Relaxed structures: Y4PSe2S

In Y4PSe2S, one S atom in 4 was replaced by Cl or Br. All runs used one cell of 32 atoms, in which the atoms and the lattice relaxed.

Y4PSe2S (P2/m), relaxed in BEEF-vdW (VASP):
{"group": "P2/m", "cell": {"a": 6.934, "b": 4.005, "c": 7.08, "beta": 109.06}, "sites": [["P", "1a", 0, 0, 0], ["S", "1e", 0.5, 0.5, 0], ["Se", "1f", 0, 0.5, 0.5], ["Se", "1g", 0.5, 0, 0.5], ["Y", "2m", 0.2536, 0, 0.7754], ["Y", "2n", 0.2369, 0.5, 0.2241]]}

Y4PSe2S (P2/m), relaxed in HSE06 (our DFT code):
{"group": "P2/m", "cell": {"a": 6.888, "b": 3.98, "c": 7.035, "beta": 109.09}, "sites": [["P", "1a", 0, 0, 0], ["S", "1e", 0.5, 0.5, 0], ["Se", "1f", 0, 0.5, 0.5], ["Se", "1g", 0.5, 0, 0.5], ["Y", "2m", 0.2544, 0, 0.7745], ["Y", "2n", 0.2383, 0.5, 0.2254]]}

Cl substituting for S in Y4PSe2S (P2/m), 1 in 4, relaxed in r2SCAN (our DFT code):
{"group": "C2/m", "cell": {"a": 13.883, "b": 16.015, "c": 8.103, "beta": 124.91}, "sites": [["Cl", "2a", 0, 0, 0], ["P", "8j", 0.2498, 0.1249, 0.9998], ["S", "2b", 0, 0.5, 0], ["S", "4g", 0, 0.2487, 0], ["Se", "2c", 0, 0, 0.5], ["Se", "2d", 0, 0.5, 0.5], ["Se", "4h", 0, 0.254, 0.5], ["Se", "8j", 0.2481, 0.1242, 0.4965], ["Y", "4i", 0.2449, 0.5, 0.2266], ["Y", "4i", 0.246, 0.5, 0.7676], ["Y", "8j", 0.0103, 0.3745, 0.7762], ["Y", "8j", 0.0118, 0.1311, 0.7629], ["Y", "8j", 0.243, 0.2506, 0.2245]]}

Cl substituting for S in Y4PSe2S (P2/m), 1 in 4, relaxed in PBEsol (our DFT code):
{"group": "C2/m", "cell": {"a": 13.682, "b": 15.818, "c": 7.991, "beta": 124.77}, "sites": [["Cl", "2a", 0, 0, 0], ["P", "8j", 0.2499, 0.125, 0], ["S", "2b", 0, 0.5, 0], ["S", "4g", 0, 0.2493, 0], ["Se", "2c", 0, 0, 0.5], ["Se", "2d", 0, 0.5, 0.5], ["Se", "4h", 0, 0.2534, 0.5], ["Se", "8j", 0.2486, 0.1243, 0.4975], ["Y", "4i", 0.2447, 0.5, 0.228], ["Y", "4i", 0.2473, 0.5, 0.7662], ["Y", "8j", 0.0088, 0.3747, 0.7743], ["Y", "8j", 0.0101, 0.1305, 0.7635], ["Y", "8j", 0.2427, 0.2505, 0.2267]]}

Cl substituting for S in Y4PSe2S (P2/m), 1 in 4, relaxed in BEEF-vdW (VASP):
{"group": "C2/m", "cell": {"a": 13.936, "b": 16.051, "c": 8.141, "beta": 124.94}, "sites": [["Cl", "2a", 0, 0, 0], ["P", "8j", 0.25, 0.3751, 0], ["S", "2b", 0, 0.5, 0], ["S", "4g", 0, 0.2481, 0], ["Se", "2c", 0, 0, 0.5], ["Se", "2d", 0, 0.5, 0.5], ["Se", "4h", 0, 0.2549, 0.5], ["Se", "8j", 0.2479, 0.1242, 0.496], ["Y", "4i", 0.2445, 0.5, 0.2246], ["Y", "4i", 0.2455, 0.5, 0.7691], ["Y", "8j", 0.011, 0.3746, 0.7785], ["Y", "8j", 0.013, 0.1316, 0.7626], ["Y", "8j", 0.2427, 0.2507, 0.2225]]}

Cl substituting for S in Y4PSe2S (P2/m), 1 in 4, relaxed in HSE06 (our DFT code):
{"group": "C2/m", "cell": {"a": 13.836, "b": 15.949, "c": 8.083, "beta": 124.9}, "sites": [["Cl", "2a", 0, 0, 0], ["P", "8j", 0.2499, 0.125, 0.9999], ["S", "2b", 0, 0.5, 0], ["S", "4g", 0, 0.2484, 0], ["Se", "2c", 0, 0, 0.5], ["Se", "2d", 0, 0.5, 0.5], ["Se", "4h", 0, 0.2546, 0.5], ["Se", "8j", 0.2479, 0.1241, 0.4962], ["Y", "4i", 0.2447, 0.5, 0.226], ["Y", "4i", 0.2457, 0.5, 0.7679], ["Y", "8j", 0.0103, 0.3745, 0.7771], ["Y", "8j", 0.012, 0.1314, 0.7626], ["Y", "8j", 0.2427, 0.2507, 0.2239]]}

Br substituting for S in Y4PSe2S (P2/m), 1 in 4, relaxed in r2SCAN (our DFT code):
{"group": "C2/m", "cell": {"a": 13.942, "b": 16.055, "c": 8.125, "beta": 125.04}, "sites": [["Br", "2a", 0, 0, 0], ["P", "8j", 0.2499, 0.1249, 0.9991], ["S", "2b", 0, 0.5, 0], ["S", "4g", 0, 0.2486, 0], ["Se", "2c", 0, 0, 0.5], ["Se", "2d", 0, 0.5, 0.5], ["Se", "4h", 0, 0.2569, 0.5], ["Se", "8j", 0.2479, 0.1243, 0.496], ["Y", "4i", 0.2421, 0.5, 0.765], ["Y", "4i", 0.245, 0.5, 0.2275], ["Y", "8j", 0.0103, 0.3748, 0.7772], ["Y", "8j", 0.0122, 0.1337, 0.7578], ["Y", "8j", 0.243, 0.2505, 0.2243]]}

Br substituting for S in Y4PSe2S (P2/m), 1 in 4, relaxed in PBEsol (our DFT code):
{"group": "C2/m", "cell": {"a": 13.743, "b": 15.864, "c": 8.011, "beta": 124.93}, "sites": [["Br", "2a", 0, 0, 0], ["P", "8j", 0.2499, 0.1251, 0.9994], ["S", "2b", 0, 0.5, 0], ["S", "4g", 0, 0.2492, 0], ["Se", "2c", 0, 0, 0.5], ["Se", "2d", 0, 0.5, 0.5], ["Se", "4h", 0, 0.2569, 0.5], ["Se", "8j", 0.2481, 0.1242, 0.4965], ["Y", "4i", 0.2428, 0.5, 0.7632], ["Y", "4i", 0.2449, 0.5, 0.2288], ["Y", "8j", 0.0087, 0.375, 0.7755], ["Y", "8j", 0.0105, 0.1335, 0.7576], ["Y", "8j", 0.2427, 0.2505, 0.2267]]}

Br substituting for S in Y4PSe2S (P2/m), 1 in 4, relaxed in BEEF-vdW (VASP):
{"group": "C2/m", "cell": {"a": 13.995, "b": 16.093, "c": 8.161, "beta": 125.08}, "sites": [["Br", "2a", 0, 0, 0], ["P", "8j", 0.2499, 0.375, 0.0007], ["S", "2b", 0, 0.5, 0], ["S", "4g", 0, 0.2479, 0], ["Se", "2c", 0, 0, 0.5], ["Se", "2d", 0, 0.5, 0.5], ["Se", "4h", 0, 0.258, 0.5], ["Se", "8j", 0.2477, 0.1243, 0.4956], ["Y", "4i", 0.2416, 0.5, 0.7666], ["Y", "4i", 0.2446, 0.5, 0.2256], ["Y", "8j", 0.0111, 0.3749, 0.7797], ["Y", "8j", 0.0133, 0.1342, 0.7571], ["Y", "8j", 0.2428, 0.2507, 0.2224]]}

Br substituting for S in Y4PSe2S (P2/m), 1 in 4, relaxed in HSE06 (our DFT code):
{"group": "C2/m", "cell": {"a": 13.889, "b": 15.994, "c": 8.099, "beta": 125.02}, "sites": [["Br", "2a", 0, 0, 0], ["P", "8j", 0.25, 0.375, 0.0007], ["S", "2b", 0, 0.5, 0], ["S", "4g", 0, 0.2483, 0], ["Se", "2c", 0, 0, 0.5], ["Se", "2d", 0, 0.5, 0.5], ["Se", "4h", 0, 0.2574, 0.5], ["Se", "8j", 0.2478, 0.1242, 0.4957], ["Y", "4i", 0.2422, 0.5, 0.7657], ["Y", "4i", 0.2448, 0.5, 0.2269], ["Y", "8j", 0.0103, 0.3748, 0.7782], ["Y", "8j", 0.0124, 0.1337, 0.7577], ["Y", "8j", 0.2428, 0.2507, 0.2239]]}
